Computed properties of Lu2Sc2InN5 (C2)

Lu2Sc2InN5 was built from Y2Sc2InN5 (Imm2; itself made from ScN by substitution) by rearranging the Y and In atoms into a pattern of space group C2, then replacing Y by Lu.

Method
HSE06: hybrid DFT (VASP), gave the structure
r2SCAN: meta-GGA DFT (VASP), relaxed for itself
MACE-MPA-0: machine-learned potential, relaxed for itself

Computing times, on virtual CPUs of a shared Intel Xeon server
Method | k-points | One run
HSE06 (VASP) | 2×2×2 | 23 min on 16 CPUs
r2SCAN (VASP) | 4×4×4 | 4.1 min on 16 CPUs
OFR2 (VASP) | 4×4×4 | 4.6 min on 6 CPUs
MACE-MPA-0 | n/a | under 1 s on 1 CPU
One run is the wall time to compute the 20-atom cell from scratch, at fixed geometry with those k-points, plus any analysis of its bands, orbitals and charges, which differs between methods. Semilocal runs correct the energies, forces and stresses of HSE06 (VASP) for a coarse k-mesh, and a single run's time leaves them out.

The HSE06 k-mesh is coarse, which can put its gap about 0.1 eV off.

Structure
data_Lu2Sc2InN5
_symmetry_space_group_name_H-M 'C2'
_symmetry_Int_Tables_number 5
_cell_length_a 5.661
_cell_length_b 16.46
_cell_length_c 5.686
_cell_angle_alpha 90
_cell_angle_beta 109.46
_cell_angle_gamma 90
loop_
_atom_site_label
_atom_site_fract_x
_atom_site_fract_y
_atom_site_fract_z
N1 0.2502 0.494 0.2502
N2 0.2483 0.9035 0.2478
N3 0.2513 0.3031 0.2506
N4 0.2483 0.6982 0.2492
N5 0.2523 0.0933 0.2526
Sc1 0 0.9968 0
Sc2 0 0.4956 0.5
Sc3 0 0.9005 0.5
Sc4 0 0.399 0
Lu1 0 0.6993 0.5
In1 0 0.1976 0
Lu2 0 0.5955 0
Lu3 0 0.0968 0.5
Lu4 0 0.801 0
In2 0 0.302 0.5

Stability
At 0 K, MACE-MPA-0 finds no imaginary vibration at the zone centre.

Properties
Property | HSE06 | r2SCAN | MACE-MPA-0
Band gap (eV) | 1.85 | 1.15 | n/a
Formation energy (eV/atom) | −1.547 | −1.688 | −1.516
Volume per atom (Å³) | 12.49 | 12.52 | 12.42
Bulk modulus (GPa) | n/a | n/a | 189
Harmonic-mean hole mass (m_e) | n/a | 0.45 | n/a

In HSE06 the gap is indirect; the valence edge is mainly N p; the conduction edge is mainly Sc d and Lu d. PBEsol in the program VASP disagrees on the band gap, giving 0.66 eV.